Relaxed structures: TiAl2

One point defect at a time was put into TiAl2: Al vacancy (next to 6 Al and 6 Ti); Al vacancy (next to 8 Al and 4 Ti); Ti vacancy. The perfect cell has 36 atoms. Its lattice was held, and the atoms relaxed.

A neutral Al vacancy (next to 6 Al and 6 Ti) in TiAl2 (Cmcm), 36-atom cell, relaxed in PBEsol (VASP):
35
Lattice="3.8859 -7.5131 0.6357 -4.7924 0 -7.2891 6.8652 0 -5.3821" pbc="T T T"
Ti 1.904 -0.939 -11.641
Al 3.85 -2.833 -11.364
Al -0.382 -0.932 -9.844
Al 1.547 -2.809 -9.491
Al 3.496 -4.696 -9.178
Al 3.499 -0.947 -9.209
Al 5.443 -6.583 -8.854
Al 5.445 -2.81 -8.853
Al -2.692 -0.941 -7.98
Ti -0.759 -2.817 -7.706
Al 1.174 -4.692 -7.323
Al 1.199 -0.939 -7.328
Ti 3.148 -6.566 -7.075
Ti 3.156 -2.825 -7.074
Al 5.107 -4.7 -6.679
Al 5.095 -0.937 -6.707
Ti 7.061 -6.575 -6.427
Ti 7.059 -2.828 -6.423
Ti -1.089 -4.692 -5.584
Ti -1.084 -0.947 -5.616
Al 0.866 -6.571 -5.348
Al 0.871 -2.815 -5.346
Ti 2.817 -0.932 -4.978
Ti 2.802 -4.696 -4.935
Al 4.763 -6.577 -4.709
Al 4.769 -2.821 -4.71
Ti 6.697 -4.7 -4.31
Al 8.65 -6.558 -4.074
Al 0.508 -4.697 -3.192
Al 0.522 -0.939 -3.189
Al 2.459 -6.585 -2.827
Al 2.456 -2.806 -2.827
Al 4.421 -4.695 -2.552
Al 6.338 -6.581 -2.202
Ti 4.034 -6.564 -0.413

A neutral Al vacancy (next to 8 Al and 4 Ti) in TiAl2 (Cmcm), 36-atom cell, relaxed in PBEsol (VASP):
35
Lattice="3.8859 -7.5131 0.6357 -4.7924 0 -7.2891 6.8652 0 -5.3821" pbc="T T T"
Ti 1.901 -0.923 -11.621
Al 3.838 -2.805 -11.363
Al -0.386 -0.939 -9.835
Al 1.552 -2.808 -9.497
Al 3.486 -4.696 -9.203
Al 3.508 -0.942 -9.194
Al 5.439 -6.554 -8.86
Al 5.446 -2.842 -8.857
Al -2.686 -0.926 -7.947
Ti -0.731 -2.812 -7.696
Al 1.192 -4.696 -7.286
Al 1.193 -0.952 -7.313
Ti 3.146 -6.579 -7.062
Ti 3.14 -2.815 -7.068
Al 5.085 -4.694 -6.72
Al 5.086 -0.939 -6.699
Ti 7.035 -6.586 -6.454
Ti 7.046 -2.806 -6.452
Ti -1.131 -4.696 -5.626
Ti -1.079 -0.939 -5.598
Al 0.866 -6.52 -5.284
Al 0.863 -2.872 -5.285
Ti 2.865 -4.695 -4.972
Ti 2.808 -0.955 -4.968
Al 4.776 -6.586 -4.705
Al 4.779 -2.805 -4.712
Ti 6.7 -4.696 -4.374
Al 8.629 -6.586 -4.082
Al 0.511 -0.936 -3.179
Al 2.453 -6.549 -2.841
Al 2.46 -2.837 -2.842
Al 4.421 -4.695 -2.545
Al 6.347 -6.584 -2.208
Al 2.114 -4.698 -0.701
Ti 4.068 -6.576 -0.411

A neutral Ti vacancy in TiAl2 (Cmcm), 36-atom cell, relaxed in PBEsol (VASP):
35
Lattice="3.8859 -7.5131 0.6357 -4.7924 0 -7.2891 6.8652 0 -5.3821" pbc="T T T"
Ti 1.903 -0.939 -11.63
Al 3.855 -2.812 -11.361
Al -0.376 -0.972 -9.859
Al 1.591 -2.784 -9.497
Al 3.497 -4.696 -9.181
Al 3.498 -0.906 -9.225
Al 5.404 -6.608 -8.873
Al 5.404 -2.78 -8.863
Al -2.673 -0.953 -7.944
Ti -0.695 -2.834 -7.705
Al 1.238 -4.702 -7.376
Al 1.195 -0.939 -7.305
Ti 3.16 -6.623 -7.078
Ti 3.146 -2.769 -7.081
Al 5.063 -4.689 -6.751
Al 5.065 -0.925 -6.678
Ti 6.999 -6.557 -6.446
Ti 7.004 -2.818 -6.44
Ti -1.12 -4.701 -5.604
Ti -1.061 -0.96 -5.591
Al 0.967 -6.486 -5.317
Al 0.968 -2.929 -5.308
Ti 2.787 -0.918 -4.961
Al 4.66 -6.463 -4.704
Al 4.664 -2.906 -4.713
Ti 6.733 -4.69 -4.319
Al 8.644 -6.579 -4.072
Al 0.445 -4.694 -3.164
Al 0.525 -0.939 -3.21
Al 2.458 -6.586 -2.808
Al 2.451 -2.805 -2.809
Al 4.473 -4.697 -2.505
Al 6.381 -6.612 -2.198
Al 2.108 -4.696 -0.69
Ti 4.091 -6.573 -0.411
